Relaxed structures: MgCdZnHgSe4

In MgCdZnHgSe4, every Se atom was replaced by S or Te. Each began in the structure of MgCdZnHgSe4, and the atoms and the lattice relaxed within its symmetry.

MgCdZnHgSe4 (Pmm2), relaxed in PBEsol (Quantum ESPRESSO):
{"group": "Pmm2", "cell": {"a": 4.193, "b": 4.204, "c": 11.935}, "sites": [["Cd", "1a", 0, 0, 0.995], ["Hg", "1d", 0.5, 0.5, 0.2614], ["Mg", "1d", 0.5, 0.5, 0.7395], ["Se", "1b", 0, 0.5, 0.1263], ["Se", "1b", 0, 0.5, 0.6148], ["Se", "1c", 0.5, 0, 0.3957], ["Se", "1c", 0.5, 0, 0.8621], ["Zn", "1a", 0, 0, 0.5051]]}

MgCdZnHgSe4 (Pmm2), relaxed in AM05 (VASP):
{"group": "Pmm2", "cell": {"a": 4.213, "b": 4.221, "c": 11.984}, "sites": [["Cd", "1a", 0, 0, 0.995], ["Hg", "1d", 0.5, 0.5, 0.2612], ["Mg", "1d", 0.5, 0.5, 0.7396], ["Se", "1b", 0, 0.5, 0.1263], ["Se", "1b", 0, 0.5, 0.6151], ["Se", "1c", 0.5, 0, 0.3955], ["Se", "1c", 0.5, 0, 0.8622], ["Zn", "1a", 0, 0, 0.5051]]}

MgCdZnHgSe4 (Pmm2), relaxed in r2SCAN (GPAW):
{"group": "Pmm2", "cell": {"a": 4.211, "b": 4.221, "c": 12.037}, "sites": [["Cd", "1a", 0, 0, 0.9938], ["Hg", "1d", 0.5, 0.5, 0.2617], ["Mg", "1d", 0.5, 0.5, 0.7392], ["Se", "1b", 0, 0.5, 0.1251], ["Se", "1b", 0, 0.5, 0.6159], ["Se", "1c", 0.5, 0, 0.3974], ["Se", "1c", 0.5, 0, 0.8606], ["Zn", "1a", 0, 0, 0.5062]]}

MgCdZnHgSe4 (Pmm2), relaxed in SCAN+rVV10 (VASP):
{"group": "Pmm2", "cell": {"a": 4.177, "b": 4.195, "c": 11.983}, "sites": [["Cd", "1a", 0, 0, 0.9958], ["Hg", "1d", 0.5, 0.5, 0.2621], ["Mg", "1d", 0.5, 0.5, 0.7393], ["Se", "1b", 0, 0.5, 0.1272], ["Se", "1b", 0, 0.5, 0.6151], ["Se", "1c", 0.5, 0, 0.3954], ["Se", "1c", 0.5, 0, 0.861], ["Zn", "1a", 0, 0, 0.5042]]}

MgCdZnHgSe4 (Pmm2), relaxed in PBEsol+D3(BJ) (SIESTA):
{"group": "Pmm2", "cell": {"a": 4.171, "b": 4.197, "c": 11.631}, "sites": [["Cd", "1a", 0, 0, 0.9952], ["Hg", "1d", 0.5, 0.5, 0.2618], ["Mg", "1d", 0.5, 0.5, 0.739], ["Se", "1b", 0, 0.5, 0.1268], ["Se", "1b", 0, 0.5, 0.6135], ["Se", "1c", 0.5, 0, 0.3956], ["Se", "1c", 0.5, 0, 0.8618], ["Zn", "1a", 0, 0, 0.5063]]}

MgCdZnHgS4 (Pmm2), relaxed in AM05 (VASP):
{"group": "Pmm2", "cell": {"a": 4.018, "b": 4.024, "c": 11.443}, "sites": [["Cd", "1a", 0, 0, 0.9937], ["Hg", "1d", 0.5, 0.5, 0.2624], ["Mg", "1d", 0.5, 0.5, 0.7383], ["S", "1b", 0, 0.5, 0.1261], ["S", "1b", 0, 0.5, 0.6152], ["S", "1c", 0.5, 0, 0.3981], ["S", "1c", 0.5, 0, 0.86], ["Zn", "1a", 0, 0, 0.5063]]}

MgCdZnHgS4 (Pmm2), relaxed in r2SCAN (GPAW):
{"group": "Pmm2", "cell": {"a": 4.019, "b": 4.027, "c": 11.52}, "sites": [["Cd", "1a", 0, 0, 0.9924], ["Hg", "1d", 0.5, 0.5, 0.263], ["Mg", "1d", 0.5, 0.5, 0.7379], ["S", "1b", 0, 0.5, 0.1247], ["S", "1b", 0, 0.5, 0.616], ["S", "1c", 0.5, 0, 0.4003], ["S", "1c", 0.5, 0, 0.8581], ["Zn", "1a", 0, 0, 0.5077]]}

MgCdZnHgS4 (Pmm2), relaxed in SCAN+rVV10 (VASP):
{"group": "Pmm2", "cell": {"a": 3.998, "b": 4.008, "c": 11.432}, "sites": [["Cd", "1a", 0, 0, 0.9929], ["Hg", "1d", 0.5, 0.5, 0.2635], ["Mg", "1d", 0.5, 0.5, 0.7378], ["S", "1b", 0, 0.5, 0.1263], ["S", "1b", 0, 0.5, 0.6159], ["S", "1c", 0.5, 0, 0.3992], ["S", "1c", 0.5, 0, 0.8577], ["Zn", "1a", 0, 0, 0.5066]]}

MgCdZnHgS4 (Pmm2), relaxed in PBEsol+D3(BJ) (SIESTA):
{"group": "Pmm2", "cell": {"a": 3.976, "b": 4.003, "c": 11.16}, "sites": [["Cd", "1a", 0, 0, 0.995], ["Hg", "1d", 0.5, 0.5, 0.2634], ["Mg", "1d", 0.5, 0.5, 0.738], ["S", "1b", 0, 0.5, 0.127], ["S", "1b", 0, 0.5, 0.6128], ["S", "1c", 0.5, 0, 0.3973], ["S", "1c", 0.5, 0, 0.8604], ["Zn", "1a", 0, 0, 0.506]]}

MgCdZnHgTe4 (Pmm2), relaxed in AM05 (VASP):
{"group": "Pmm2", "cell": {"a": 4.519, "b": 4.53, "c": 12.85}, "sites": [["Cd", "1a", 0, 0, 0.9988], ["Hg", "1d", 0.5, 0.5, 0.2595], ["Mg", "1d", 0.5, 0.5, 0.7414], ["Te", "1b", 0, 0.5, 0.1282], ["Te", "1b", 0, 0.5, 0.613], ["Te", "1c", 0.5, 0, 0.3901], ["Te", "1c", 0.5, 0, 0.8678], ["Zn", "1a", 0, 0, 0.5013]]}

MgCdZnHgTe4 (Pmm2), relaxed in SCAN+rVV10 (VASP):
{"group": "Pmm2", "cell": {"a": 4.486, "b": 4.499, "c": 12.795}, "sites": [["Cd", "1a", 0, 0, 0.9985], ["Hg", "1d", 0.5, 0.5, 0.2601], ["Mg", "1d", 0.5, 0.5, 0.7409], ["Te", "1b", 0, 0.5, 0.1297], ["Te", "1b", 0, 0.5, 0.6132], ["Te", "1c", 0.5, 0, 0.3893], ["Te", "1c", 0.5, 0, 0.8665], ["Zn", "1a", 0, 0, 0.5018]]}

MgCdZnHgTe4 (Pmm2), relaxed in PBEsol+D3(BJ) (SIESTA):
{"group": "Pmm2", "cell": {"a": 4.434, "b": 4.448, "c": 12.587}, "sites": [["Cd", "1a", 0, 0, 0.9983], ["Hg", "1d", 0.5, 0.5, 0.2596], ["Mg", "1d", 0.5, 0.5, 0.741], ["Te", "1b", 0, 0.5, 0.1288], ["Te", "1b", 0, 0.5, 0.6121], ["Te", "1c", 0.5, 0, 0.39], ["Te", "1c", 0.5, 0, 0.8678], ["Zn", "1a", 0, 0, 0.5023]]}

MgCdZnHgS4 (Pmm2), held on the lattice of MgCdZnHgSe4, relaxed in PBEsol (Quantum ESPRESSO):
{"group": "Pmm2", "cell": {"a": 4.193, "b": 4.204, "c": 11.936}, "sites": [["Cd", "1a", 0, 0, 0.9951], ["Hg", "1d", 0.5, 0.5, 0.2617], ["Mg", "1d", 0.5, 0.5, 0.739], ["S", "1b", 0, 0.5, 0.1263], ["S", "1b", 0, 0.5, 0.6145], ["S", "1c", 0.5, 0, 0.3964], ["S", "1c", 0.5, 0, 0.862], ["Zn", "1a", 0, 0, 0.505]]}

MgCdZnHgS4 (Pmm2), held on the lattice of MgCdZnHgSe4, relaxed in AM05 (VASP):
{"group": "Pmm2", "cell": {"a": 4.213, "b": 4.221, "c": 11.984}, "sites": [["Cd", "1a", 0, 0, 0.9948], ["Hg", "1d", 0.5, 0.5, 0.2614], ["Mg", "1d", 0.5, 0.5, 0.7391], ["S", "1b", 0, 0.5, 0.1261], ["S", "1b", 0, 0.5, 0.6151], ["S", "1c", 0.5, 0, 0.3963], ["S", "1c", 0.5, 0, 0.8619], ["Zn", "1a", 0, 0, 0.5053]]}

MgCdZnHgS4 (Pmm2), held on the lattice of MgCdZnHgSe4, relaxed in r2SCAN (GPAW):
{"group": "Pmm2", "cell": {"a": 4.211, "b": 4.221, "c": 12.037}, "sites": [["Cd", "1a", 0, 0, 0.9934], ["Hg", "1d", 0.5, 0.5, 0.262], ["Mg", "1d", 0.5, 0.5, 0.7386], ["S", "1b", 0, 0.5, 0.1245], ["S", "1b", 0, 0.5, 0.616], ["S", "1c", 0.5, 0, 0.3987], ["S", "1c", 0.5, 0, 0.8601], ["Zn", "1a", 0, 0, 0.5067]]}

MgCdZnHgS4 (Pmm2), held on the lattice of MgCdZnHgSe4, relaxed in SCAN+rVV10 (VASP):
{"group": "Pmm2", "cell": {"a": 4.178, "b": 4.196, "c": 11.982}, "sites": [["Cd", "1a", 0, 0, 0.9952], ["Hg", "1d", 0.5, 0.5, 0.2625], ["Mg", "1d", 0.5, 0.5, 0.7386], ["S", "1b", 0, 0.5, 0.1265], ["S", "1b", 0, 0.5, 0.615], ["S", "1c", 0.5, 0, 0.3972], ["S", "1c", 0.5, 0, 0.8604], ["Zn", "1a", 0, 0, 0.5047]]}

MgCdZnHgS4 (Pmm2), held on the lattice of MgCdZnHgSe4, relaxed in PBEsol+D3(BJ) (SIESTA):
{"group": "Pmm2", "cell": {"a": 4.171, "b": 4.197, "c": 11.631}, "sites": [["Cd", "1a", 0, 0, 0.9978], ["Hg", "1d", 0.5, 0.5, 0.2621], ["Mg", "1d", 0.5, 0.5, 0.7387], ["S", "1b", 0, 0.5, 0.1288], ["S", "1b", 0, 0.5, 0.6109], ["S", "1c", 0.5, 0, 0.3939], ["S", "1c", 0.5, 0, 0.8643], ["Zn", "1a", 0, 0, 0.5036]]}
